Relaxed structures: Co2NiSi6

The amount of Mn in Co2NiSi6 was varied, by putting it in place of one Co atom in cells of 36 and 18 atoms. In each cell the atoms and the lattice relaxed.

Co2NiSi6 (P-3m1), relaxed in PBE:
{"group": "P-3m1", "cell": {"a": 3.808, "c": 9.273}, "sites": [["Co", "2d", "1/3", "2/3", 0.8322], ["Ni", "1b", 0, 0, 0.5], ["Si", "2c", 0, 0, 0.2429], ["Si", "2d", "1/3", "2/3", 0.0828], ["Si", "2d", "1/3", "2/3", 0.5859]]}

Mn substituting for Co in Co2NiSi6 (P-3m1), 12.5% Mn, spin-polarized, relaxed in PBE:
{"group": "P3m1", "cell": {"a": 7.615, "c": 9.326}, "sites": [["Co", "1c", "2/3", "1/3", 0.1668], ["Co", "3d", 0, 0.5, 0.8323], ["Co", "3d", 0.1675, 0.3351, 0.1698], ["Mn", "1a", 0, 0, 0.8314], ["Ni", "1b", "1/3", "2/3", 0.5008], ["Ni", "3d", 0.3355, 0.1677, 0.4979], ["Si", "1a", 0, 0, 0.0825], ["Si", "1a", 0, 0, 0.5847], ["Si", "1b", "1/3", "2/3", 0.2456], ["Si", "1b", "1/3", "2/3", 0.757], ["Si", "1c", "2/3", "1/3", 0.4117], ["Si", "1c", "2/3", "1/3", 0.9171], ["Si", "3d", 0.0003, 0.5001, 0.0819], ["Si", "3d", 0.1665, 0.333, 0.4146], ["Si", "3d", 0.1666, 0.3331, 0.9197], ["Si", "3d", 0.3335, 0.1667, 0.2429], ["Si", "3d", 0.3337, 0.1669, 0.755], ["Si", "3d", 0.5001, 0.0002, 0.5867]]}

Mn substituting for Co in Co2NiSi6 (P-3m1), 12.5% Mn, spin-polarized, relaxed in r2SCAN (doubtful):
{"group": "P3m1", "cell": {"a": 7.564, "c": 9.251}, "sites": [["Co", "1c", "2/3", "1/3", 0.1673], ["Co", "3d", 0.0002, 0.5001, 0.8322], ["Co", "3d", 0.1674, 0.3349, 0.1697], ["Mn", "1a", 0, 0, 0.8312], ["Ni", "1b", "1/3", "2/3", 0.5006], ["Ni", "3d", 0.3354, 0.1677, 0.4982], ["Si", "1a", 0, 0, 0.0867], ["Si", "1a", 0, 0, 0.5798], ["Si", "1b", "1/3", "2/3", 0.2454], ["Si", "1b", "1/3", "2/3", 0.756], ["Si", "1c", "2/3", "1/3", 0.412], ["Si", "1c", "2/3", "1/3", 0.9183], ["Si", "3d", 0.0004, 0.5002, 0.5861], ["Si", "3d", 0.167, 0.3339, 0.414], ["Si", "3d", 0.1693, 0.3387, 0.9207], ["Si", "3d", 0.3341, 0.167, 0.2434], ["Si", "3d", 0.3395, 0.1698, 0.7537], ["Si", "3d", 0.5001, 0.0002, 0.0829]]}

Mn substituting for Co in Co2NiSi6 (P-3m1), 25% Mn, spin-polarized, relaxed in PBE:
18
Lattice="3.7968 0 0 -1.8984 3.2881 0 0 0 18.9074" pbc="T T T"
Si 0 2.192 0.742
Co 1.898 1.096 1.541
Si 0 0 2.254
Si 1.898 1.096 3.828
Ni 0 0 4.621
Si 0 2.192 5.492
Si 0 0 6.997
Mn 0 2.192 7.864
Si 1.898 1.096 8.824
Si 0 2.192 10.278
Co 1.898 1.096 11.142
Si 0 0 11.843
Si 1.898 1.096 13.416
Ni 0 0 14.229
Si 0 2.192 15.038
Si 0 0 16.611
Co 0 2.192 17.324
Si 1.898 1.096 18.124

Mn substituting for Co in Co2NiSi6 (P-3m1), 25% Mn, spin-polarized, relaxed in r2SCAN:
18
Lattice="3.768 0 0 -1.884 3.2632 0 0 0 18.797" pbc="T T T"
Si 0 2.175 0.73
Co 1.884 1.088 1.521
Si 0 0 2.229
Si 1.884 1.088 3.784
Ni 0 0 4.579
Si 0 2.175 5.43
Si 0 0 6.918
Mn 0 2.175 7.819
Si 1.884 1.088 8.805
Si 0 2.175 10.252
Co 1.884 1.088 11.093
Si 0 0 11.796
Si 1.884 1.088 13.352
Ni 0 0 14.156
Si 0 2.175 14.956
Si 0 0 16.516
Co 0 2.175 17.221
Si 1.884 1.088 18.013
